Relaxed structures: Ca2TeSe

The Se and Te atoms of Ca2TeSe were arranged in different patterns on the sites that they share. All patterns used one cell of 16 atoms with 8 of these sites, and the atoms and the lattice relaxed.

Ca2TeSe (P4/nmm), relaxed in PBEsol (GPAW):
{"group": "P4/nmm", "origin": 2, "cell": {"a": 4.321, "c": 24.314}, "sites": [["Ca", "2c", 0.25, 0.25, 0.1778], ["Ca", "2c", 0.25, 0.25, 0.436], ["Ca", "2c", 0.25, 0.25, 0.6986], ["Ca", "2c", 0.25, 0.25, 0.9398], ["Se", "2c", 0.25, 0.25, 0.0593], ["Se", "2c", 0.25, 0.25, 0.8202], ["Te", "2c", 0.25, 0.25, 0.3058], ["Te", "2c", 0.25, 0.25, 0.5664]]}

Ca2TeSe (P4mm), P4mm order with 50% unlike pairs, relaxed in PBEsol (GPAW):
{"group": "P4mm", "cell": {"a": 4.319, "c": 24.346}, "sites": [["Ca", "1a", 0, 0, 0.0097], ["Ca", "1a", 0, 0, 0.2613], ["Ca", "1a", 0, 0, 0.5137], ["Ca", "1a", 0, 0, 0.7521], ["Ca", "1b", 0.5, 0.5, 0.1364], ["Ca", "1b", 0.5, 0.5, 0.3852], ["Ca", "1b", 0.5, 0.5, 0.6289], ["Ca", "1b", 0.5, 0.5, 0.8902], ["Se", "1a", 0, 0, 0.6317], ["Se", "1b", 0.5, 0.5, 0.0119], ["Se", "1b", 0.5, 0.5, 0.261], ["Se", "1b", 0.5, 0.5, 0.5095], ["Te", "1a", 0, 0, 0.1356], ["Te", "1a", 0, 0, 0.387], ["Te", "1a", 0, 0, 0.8829], ["Te", "1b", 0.5, 0.5, 0.7577]]}

Ca2TeSe (P4/mmm), relaxed in PBEsol (GPAW):
{"group": "P4/mmm", "cell": {"a": 4.32, "c": 24.315}, "sites": [["Ca", "1c", 0.5, 0.5, 0], ["Ca", "1d", 0.5, 0.5, 0.5], ["Ca", "2g", 0, 0, 0.1186], ["Ca", "2g", 0, 0, 0.3787], ["Ca", "2h", 0.5, 0.5, 0.2409], ["Se", "1a", 0, 0, 0], ["Se", "1b", 0, 0, 0.5], ["Se", "2h", 0.5, 0.5, 0.1198], ["Te", "2g", 0, 0, 0.2468], ["Te", "2h", 0.5, 0.5, 0.3724]]}

Ca2TeSe (P4mm), P4mm order with 33% unlike pairs, relaxed in PBEsol (GPAW):
{"group": "P4mm", "cell": {"a": 4.32, "c": 24.34}, "sites": [["Ca", "1a", 0, 0, 0.0178], ["Ca", "1a", 0, 0, 0.2535], ["Ca", "1a", 0, 0, 0.5061], ["Ca", "1a", 0, 0, 0.7615], ["Ca", "1b", 0.5, 0.5, 0.1363], ["Ca", "1b", 0.5, 0.5, 0.3808], ["Ca", "1b", 0.5, 0.5, 0.6274], ["Ca", "1b", 0.5, 0.5, 0.894], ["Se", "1a", 0, 0, 0.1358], ["Se", "1b", 0.5, 0.5, 0.0161], ["Se", "1b", 0.5, 0.5, 0.2567], ["Se", "1b", 0.5, 0.5, 0.5049], ["Te", "1a", 0, 0, 0.3801], ["Te", "1a", 0, 0, 0.6326], ["Te", "1a", 0, 0, 0.8905], ["Te", "1b", 0.5, 0.5, 0.7609]]}
